Relaxed structures: PdIn

The amount of Fe in PdIn was varied, by putting it in place of one Pd atom in cells of 32, 16 and 8 atoms. In each cell the atoms and the lattice relaxed.

PdIn (Pm-3m), relaxed in PBEsol (our DFT code):
{"group": "Pm-3m", "cell": {"a": 3.247}, "sites": [["In", "1b", 0.5, 0.5, 0.5], ["Pd", "1a", 0, 0, 0]]}

PdIn (Pm-3m), relaxed in LDA (GPAW):
{"group": "Pm-3m", "cell": {"a": 3.212}, "sites": [["In", "1b", 0.5, 0.5, 0.5], ["Pd", "1a", 0, 0, 0]]}

PdIn (Pm-3m), relaxed in HSE12 (our DFT code):
{"group": "Pm-3m", "cell": {"a": 3.264}, "sites": [["In", "1b", 0.5, 0.5, 0.5], ["Pd", "1a", 0, 0, 0]]}

Fe substituting for Pd in PdIn (Pm-3m), 6.25% Fe, spin-polarized, relaxed in PBEsol (our DFT code):
{"group": "Fm-3m", "cell": {"a": 12.966}, "sites": [["Fe", "4a", 0, 0, 0], ["In", "32f", 0.1235, 0.1235, 0.1235], ["In", "32f", 0.1254, 0.1254, 0.3746], ["Pd", "4b", 0, 0, 0.5], ["Pd", "8c", 0.25, 0.25, 0.25], ["Pd", "24d", 0, 0.25, 0.25], ["Pd", "24e", 0, 0, 0.2506]]}

Fe substituting for Pd in PdIn (Pm-3m), 6.25% Fe, spin-polarized, relaxed in r2SCAN (VASP):
{"group": "Fm-3m", "cell": {"a": 13.073}, "sites": [["Fe", "4a", 0, 0, 0], ["In", "32f", 0.1238, 0.1238, 0.1238], ["In", "32f", 0.1255, 0.1255, 0.3745], ["Pd", "4b", 0, 0, 0.5], ["Pd", "8c", 0.25, 0.25, 0.25], ["Pd", "24d", 0, 0.25, 0.25], ["Pd", "24e", 0, 0, 0.2514]]}

Fe substituting for Pd in PdIn (Pm-3m), 6.25% Fe, spin-polarized, relaxed in HSE12 (our DFT code):
{"group": "Fm-3m", "cell": {"a": 13.054}, "sites": [["Fe", "4a", 0, 0, 0], ["In", "32f", 0.1242, 0.1242, 0.1242], ["In", "32f", 0.1255, 0.1255, 0.3745], ["Pd", "4b", 0, 0, 0.5], ["Pd", "8c", 0.25, 0.25, 0.25], ["Pd", "24d", 0, 0.25, 0.25], ["Pd", "24e", 0, 0, 0.2516]]}

Fe substituting for Pd in PdIn (Pm-3m), 6.25% Fe, spin-polarized, relaxed in HSE06 (our DFT code):
{"group": "Fm-3m", "cell": {"a": 13.072}, "sites": [["Fe", "4a", 0, 0, 0], ["In", "32f", 0.1242, 0.1242, 0.1242], ["In", "32f", 0.1255, 0.1255, 0.3745], ["Pd", "4b", 0, 0, 0.5], ["Pd", "8c", 0.25, 0.25, 0.25], ["Pd", "24d", 0, 0.25, 0.25], ["Pd", "24e", 0, 0, 0.2515]]}

Fe substituting for Pd in PdIn (Pm-3m), 12.5% Fe, spin-polarized, relaxed in PBEsol (our DFT code):
{"group": "Pm-3m", "cell": {"a": 6.469}, "sites": [["Fe", "1a", 0, 0, 0], ["In", "8g", 0.2472, 0.2472, 0.2472], ["Pd", "1b", 0.5, 0.5, 0.5], ["Pd", "3c", 0, 0.5, 0.5], ["Pd", "3d", 0, 0, 0.5]]}

Fe substituting for Pd in PdIn (Pm-3m), 12.5% Fe, spin-polarized, relaxed in r2SCAN (VASP):
{"group": "Pm-3m", "cell": {"a": 6.526}, "sites": [["Fe", "1a", 0, 0, 0], ["In", "8g", 0.2475, 0.2475, 0.2475], ["Pd", "1b", 0.5, 0.5, 0.5], ["Pd", "3c", 0, 0.5, 0.5], ["Pd", "3d", 0, 0, 0.5]]}

Fe substituting for Pd in PdIn (Pm-3m), 12.5% Fe, spin-polarized, relaxed in HSE12 (our DFT code) (doubtful):
{"group": "Pm-3m", "cell": {"a": 6.525}, "sites": [["Fe", "1a", 0, 0, 0], ["In", "8g", 0.2488, 0.2488, 0.2488], ["Pd", "1b", 0.5, 0.5, 0.5], ["Pd", "3c", 0, 0.5, 0.5], ["Pd", "3d", 0, 0, 0.5]]}

Fe substituting for Pd in PdIn (Pm-3m), 12.5% Fe, spin-polarized, relaxed in HSE06 (our DFT code):
{"group": "Pm-3m", "cell": {"a": 6.532}, "sites": [["Fe", "1a", 0, 0, 0], ["In", "8g", 0.2485, 0.2485, 0.2485], ["Pd", "1b", 0.5, 0.5, 0.5], ["Pd", "3c", 0, 0.5, 0.5], ["Pd", "3d", 0, 0, 0.5]]}

Fe substituting for Pd in PdIn (Pm-3m), 25% Fe, spin-polarized, relaxed in PBEsol (our DFT code):
{"group": "Im-3m", "cell": {"a": 6.446}, "sites": [["Fe", "2a", 0, 0, 0], ["In", "8c", 0.25, 0.25, 0.25], ["Pd", "6b", 0, 0, 0.5]]}

Fe substituting for Pd in PdIn (Pm-3m), 25% Fe, spin-polarized, relaxed in LDA (GPAW):
{"group": "Im-3m", "cell": {"a": 6.368}, "sites": [["Fe", "2a", 0, 0, 0], ["In", "8c", 0.25, 0.25, 0.25], ["Pd", "6b", 0, 0, 0.5]]}

Fe substituting for Pd in PdIn (Pm-3m), 25% Fe, spin-polarized, relaxed in r2SCAN (VASP):
{"group": "Im-3m", "cell": {"a": 6.512}, "sites": [["Fe", "2a", 0, 0, 0], ["In", "8c", 0.25, 0.25, 0.25], ["Pd", "6b", 0, 0, 0.5]]}

Fe substituting for Pd in PdIn (Pm-3m), 25% Fe, spin-polarized, relaxed in HSE12 (our DFT code):
{"group": "Im-3m", "cell": {"a": 6.521}, "sites": [["Fe", "2a", 0, 0, 0], ["In", "8c", 0.25, 0.25, 0.25], ["Pd", "6b", 0, 0, 0.5]]}

Fe substituting for Pd in PdIn (Pm-3m), 25% Fe, spin-polarized, relaxed in HSE06 (our DFT code):
{"group": "Im-3m", "cell": {"a": 6.527}, "sites": [["Fe", "2a", 0, 0, 0], ["In", "8c", 0.25, 0.25, 0.25], ["Pd", "6b", 0, 0, 0.5]]}
